Relaxed structures: VS2N3Cl2

The amount of P in VS2N3Cl2 was varied, by putting it in place of one N atom (next to 1 S and 1 V) in cells of 32 and 16 atoms. In each cell the atoms and the lattice relaxed.

VS2N3Cl2 (P-1), relaxed in r2SCAN+D3(BJ) (our DFT code):
{"group": "P-1", "cell": {"a": 5.641, "b": 6.899, "c": 7.709, "alpha": 95.54, "beta": 98.96, "gamma": 97.02}, "sites": [["Cl", "2i", 0.1849, 0.379, 0.6935], ["Cl", "2i", 0.3783, 0.8728, 0.3272], ["N", "2i", 0.0129, 0.7405, 0.9258], ["N", "2i", 0.066, 0.9231, 0.6439], ["N", "2i", 0.3427, 0.3037, 0.3375], ["S", "2i", 0.1852, 0.8783, 0.833], ["S", "2i", 0.2583, 0.3637, 0.1479], ["V", "2i", 0.2368, 0.1526, 0.4794]]}

VS2N3Cl2 (P-1), relaxed in rVV10 (our DFT code):
{"group": "P-1", "cell": {"a": 5.699, "b": 6.931, "c": 7.708, "alpha": 96.33, "beta": 98.69, "gamma": 97.5}, "sites": [["Cl", "2i", 0.1874, 0.385, 0.6953], ["Cl", "2i", 0.3768, 0.8678, 0.3247], ["N", "2i", 0.0138, 0.7417, 0.931], ["N", "2i", 0.0662, 0.9244, 0.6457], ["N", "2i", 0.3445, 0.3034, 0.3341], ["S", "2i", 0.1875, 0.88, 0.8363], ["S", "2i", 0.2602, 0.364, 0.1429], ["V", "2i", 0.2375, 0.1534, 0.4779]]}

VS2N3Cl2 (P-1), relaxed in r2SCAN+D3(BJ)-ATM (our DFT code):
{"group": "P-1", "cell": {"a": 5.653, "b": 6.938, "c": 7.736, "alpha": 95.54, "beta": 98.94, "gamma": 97.05}, "sites": [["Cl", "2i", 0.1857, 0.3767, 0.6937], ["Cl", "2i", 0.3784, 0.874, 0.3276], ["N", "2i", 0.0126, 0.7397, 0.9234], ["N", "2i", 0.0652, 0.923, 0.6432], ["N", "2i", 0.3428, 0.303, 0.3386], ["S", "2i", 0.1843, 0.8777, 0.8313], ["S", "2i", 0.258, 0.3639, 0.1502], ["V", "2i", 0.2371, 0.1521, 0.4796]]}

VS2N3Cl2 (P-1), relaxed in HSE06+D3(BJ) (our DFT code):
{"group": "P-1", "cell": {"a": 5.614, "b": 6.905, "c": 7.634, "alpha": 96.07, "beta": 99.07, "gamma": 97.4}, "sites": [["Cl", "2i", 0.1894, 0.3793, 0.696], ["Cl", "2i", 0.3781, 0.8727, 0.3253], ["N", "2i", 0.0134, 0.7404, 0.9234], ["N", "2i", 0.0649, 0.9241, 0.6441], ["N", "2i", 0.3436, 0.3012, 0.3389], ["S", "2i", 0.1852, 0.8781, 0.8321], ["S", "2i", 0.2587, 0.3642, 0.1499], ["V", "2i", 0.2393, 0.152, 0.4795]]}

VS2N3Cl2 (P-1), relaxed in LDA (SIESTA):
{"group": "P-1", "cell": {"a": 5.445, "b": 6.542, "c": 7.386, "alpha": 97.16, "beta": 97.41, "gamma": 97.76}, "sites": [["Cl", "2i", 0.1783, 0.4007, 0.6983], ["Cl", "2i", 0.3765, 0.8572, 0.3211], ["N", "2i", 0.0132, 0.7489, 0.9463], ["N", "2i", 0.0753, 0.9289, 0.6465], ["N", "2i", 0.348, 0.3068, 0.3287], ["S", "2i", 0.1997, 0.8888, 0.8457], ["S", "2i", 0.2722, 0.3643, 0.128], ["V", "2i", 0.2354, 0.1536, 0.48]]}

P substituting for N (next to 1 S and 1 V) in VS2N3Cl2 (P-1), 8.33% P, relaxed in r2SCAN+D3(BJ) (our DFT code):
32
Lattice="-4.7627 -7.1958 0.0974 4.4388 -1.0933 7.6426 -6.4832 7.1381 -0.2449" pbc="T T T"
N -6.129 1.592 0.527
N -5.106 -5.379 0.627
S -3.741 -4.702 1.103
S -4.776 2.283 1.072
S -7.055 0.542 1.241
S -1.315 0.778 1.232
Cl -6.694 -3.045 2.22
Cl -1.024 -2.789 2.222
Cl -4.66 5.783 2.344
Cl -3.726 -1.239 2.389
N -4.424 1.665 2.48
N -6.509 0.034 2.647
N -0.738 0.346 2.648
P -2.864 -5.288 2.86
V -5.023 0.484 3.552
V 0.563 0.364 3.776
V -7.438 -1.736 3.874
V -1.867 -1.634 3.923
N -5.953 -1.303 4.808
N -3.297 4.26 4.826
N -2.499 -2.869 4.916
N -0.368 -1.264 4.883
Cl -3.078 0.113 5.057
Cl -5.779 1.871 5.135
Cl -2.191 -7.136 5.349
Cl -0.188 1.811 5.338
S -5.47 -1.789 6.234
S -2.2 -3.5 6.343
S 0.124 -1.816 6.295
S -2.983 3.67 6.252
N -1.647 4.344 6.822
N -0.859 -2.867 6.928

P substituting for N (next to 1 S and 1 V) in VS2N3Cl2 (P-1), 8.33% P, relaxed in rVV10 (our DFT code):
32
Lattice="-4.7883 -7.1807 0.1468 4.4729 -1.1504 7.6387 -6.5585 7.1511 -0.2814" pbc="T T T"
N -6.159 1.614 0.474
N -5.153 -5.394 0.628
S -4.786 2.311 1.035
S -3.773 -4.709 1.119
S -7.106 0.553 1.193
S -1.367 0.747 1.201
Cl -6.763 -3.079 2.21
Cl -1.024 -2.838 2.217
Cl -4.73 5.766 2.278
Cl -3.759 -1.275 2.381
N -4.445 1.675 2.461
N -6.564 0.04 2.627
N -0.776 0.331 2.643
P -2.888 -5.293 2.911
V -5.066 0.488 3.545
V 0.523 0.339 3.793
V -7.515 -1.746 3.88
V -1.877 -1.666 3.937
N -6.012 -1.311 4.822
N -3.358 4.23 4.799
N -2.508 -2.917 4.948
N -0.356 -1.292 4.906
Cl -3.105 0.101 5.088
Cl -5.825 1.902 5.142
Cl -2.198 -7.12 5.407
Cl -0.21 1.834 5.351
S -3.047 3.625 6.245
S 0.153 -1.857 6.337
S -5.519 -1.802 6.269
S -2.223 -3.543 6.403
N -1.689 4.309 6.823
N -0.857 -2.904 6.992

P substituting for N (next to 1 S and 1 V) in VS2N3Cl2 (P-1), 8.33% P, relaxed in r2SCAN+D3(BJ)-ATM (our DFT code):
32
Lattice="-4.7795 -7.2264 0.084 4.4402 -1.0738 7.6763 -6.4866 7.1555 -0.2245" pbc="T T T"
N -5.13 -5.401 0.629
N -6.143 1.594 0.551
S -3.767 -4.721 1.106
S -4.789 2.284 1.095
S -1.319 0.782 1.248
S -7.066 0.542 1.264
Cl -6.71 -3.047 2.243
Cl -1.031 -2.782 2.233
Cl -3.738 -1.237 2.411
Cl -4.664 5.816 2.381
N -4.438 1.668 2.504
N -6.523 0.035 2.671
N -0.741 0.354 2.664
P -2.893 -5.297 2.866
V -5.035 0.486 3.576
V 0.559 0.376 3.793
V -7.455 -1.737 3.897
V -1.872 -1.633 3.94
N -5.969 -1.304 4.831
N -2.5 -2.871 4.932
N -0.374 -1.258 4.899
N -3.296 4.29 4.863
Cl -3.085 0.111 5.077
Cl -5.788 1.867 5.167
Cl -2.206 -7.154 5.351
Cl -0.193 1.815 5.363
S -5.485 -1.789 6.257
S 0.118 -1.807 6.311
S -2.979 3.697 6.288
S -2.199 -3.5 6.358
N -0.861 -2.863 6.945
N -1.643 4.371 6.858

P substituting for N (next to 1 S and 1 V) in VS2N3Cl2 (P-1), 8.33% P, relaxed in HSE06+D3(BJ) (our DFT code):
32
Lattice="-4.7172 -7.1596 0.1347 4.3892 -1.1239 7.5503 -6.4657 7.1329 -0.2393" pbc="T T T"
N -6.105 1.597 0.547
N -5.075 -5.326 0.653
S -3.708 -4.671 1.119
S -4.758 2.285 1.074
S -7.012 0.542 1.243
S -1.321 0.8 1.21
Cl -6.69 -3.04 2.236
Cl -1.04 -2.795 2.207
Cl -4.669 5.773 2.304
Cl -3.713 -1.244 2.379
N -4.404 1.646 2.468
N -6.471 0.03 2.63
N -0.746 0.357 2.606
P -2.846 -5.275 2.867
V -4.99 0.483 3.529
V 0.549 0.367 3.721
V -7.431 -1.716 3.871
V -1.882 -1.657 3.906
N -5.946 -1.293 4.79
N -0.389 -1.274 4.842
N -3.327 4.267 4.779
N -2.491 -2.874 4.893
Cl -3.082 0.092 5.031
Cl -5.746 1.87 5.097
Cl -2.173 -7.095 5.312
Cl -0.208 1.793 5.297
S -5.454 -1.79 6.195
S 0.115 -1.823 6.234
S -3.002 3.65 6.186
S -2.177 -3.523 6.303
N -1.666 4.313 6.736
N -0.841 -2.878 6.865

P substituting for N (next to 1 S and 1 V) in VS2N3Cl2 (P-1), 8.33% P, relaxed in LDA (SIESTA):
32
Lattice="-4.469 -6.8692 0.3303 4.4351 -1.4746 7.2792 -6.3563 6.9967 -0.6801" pbc="T T T"
N -5.916 1.539 0.198
N -4.699 -5.274 0.736
S -4.481 2.176 0.7
S -6.891 0.543 0.947
S -1.297 0.597 1.06
S -3.341 -4.569 1.257
Cl -4.524 5.494 1.662
Cl -6.364 -3.047 1.867
Cl -0.845 -2.951 2.058
Cl -3.484 -1.368 2.105
N -4.156 1.514 2.111
N -6.266 -0.031 2.335
N -0.71 0.062 2.463
P -2.444 -5.214 3.021
V -4.762 0.357 3.213
V -7.08 -1.703 3.482
V -1.671 -1.66 3.641
V 0.562 0.038 3.623
N -3.255 3.972 4.202
N -5.594 -1.322 4.411
N -2.27 -2.926 4.646
N -0.158 -1.365 4.7
Cl -5.517 1.805 4.728
Cl -2.885 0.041 4.764
Cl -0.136 1.744 4.892
Cl -1.916 -6.978 5.407
S -2.981 3.333 5.634
S -5.086 -1.839 5.847
S -2.095 -3.565 6.113
S 0.359 -1.992 6.109
N -1.604 3.987 6.196
N -0.737 -2.951 6.742

P substituting for N (next to 1 S and 1 V) in VS2N3Cl2 (P-1), 16.7% P, spin-polarized, relaxed in r2SCAN+D3(BJ) (our DFT code):
16
Lattice="5.642 -0.0654 0.2562 -0.9964 7.7736 -0.2678 -0.9109 -1.3236 7.1577" pbc="T T T"
N 5.27 1.785 0.841
S 0.926 2.642 1.2
S 4.39 0.609 1.383
Cl 1.095 6.308 1.974
Cl 3.795 4.454 2.147
N 4.977 -0.146 2.619
P 1.685 2.01 3.032
V 0.698 -0.141 3.55
V 2.881 5.983 3.581
N -1.136 6.407 4.419
Cl 0.031 2.033 4.485
N 2.277 4.776 4.682
Cl 2.66 -0.044 5.103
S -0.669 5.753 5.806
S 2.632 4.019 6.005
N 4.007 4.563 6.597

P substituting for N (next to 1 S and 1 V) in VS2N3Cl2 (P-1), 16.7% P, spin-polarized, relaxed in rVV10 (our DFT code) (doubtful):
16
Lattice="5.6232 -0.0315 0.2732 -0.9369 7.6755 -0.5166 -0.8994 -1.5396 7.2129" pbc="T T T"
N 5.32 1.678 0.767
S 1.034 2.482 1.081
S 4.31 0.608 1.394
Cl 1.099 6.172 1.829
Cl 3.821 4.397 1.855
N 4.93 -0.065 2.731
P 1.971 1.784 2.771
V 2.913 5.8 3.423
V 0.571 -0.07 3.66
N -1.096 6.183 4.203
N 2.33 4.545 4.484
Cl -0.075 1.835 4.789
Cl 2.625 -0.133 5.211
S -0.566 5.479 5.573
S 2.67 3.768 5.833
N 4.062 4.341 6.426

P substituting for N (next to 1 S and 1 V) in VS2N3Cl2 (P-1), 16.7% P, spin-polarized, relaxed in r2SCAN+D3(BJ)-ATM (our DFT code):
16
Lattice="5.6505 -0.0645 0.2419 -0.997 7.8014 -0.2389 -0.933 -1.3026 7.2115" pbc="T T T"
N 5.267 1.793 0.85
S 0.906 2.659 1.231
S 4.394 0.61 1.389
Cl 1.086 6.35 2.021
Cl 3.789 4.494 2.177
N 4.977 -0.136 2.63
P 1.669 2.026 3.061
V 0.692 -0.133 3.577
V 2.881 6.018 3.62
Cl 0.021 2.04 4.521
N -1.145 6.444 4.474
N 2.278 4.809 4.72
Cl 2.659 -0.041 5.121
S -0.685 5.8 5.868
S 2.628 4.062 6.05
N 3.998 4.614 6.648

P substituting for N (next to 1 S and 1 V) in VS2N3Cl2 (P-1), 16.7% P, spin-polarized, relaxed in HSE06+D3(BJ) (our DFT code):
16
Lattice="5.6358 -0.0683 0.2401 -1.001 7.6739 -0.239 -0.9273 -1.2831 7.1166" pbc="T T T"
N 5.253 1.757 0.833
S 0.92 2.625 1.174
S 4.396 0.589 1.36
Cl 1.071 6.238 1.97
Cl 3.77 4.377 2.148
N 4.939 -0.149 2.596
P 1.668 2.01 3.017
V 0.71 -0.14 3.544
V 2.854 5.921 3.567
Cl 0.029 2.044 4.427
N -1.142 6.356 4.446
N 2.259 4.729 4.674
Cl 2.642 -0.008 5.065
S -0.681 5.688 5.81
S 2.618 3.968 5.987
N 3.991 4.507 6.566
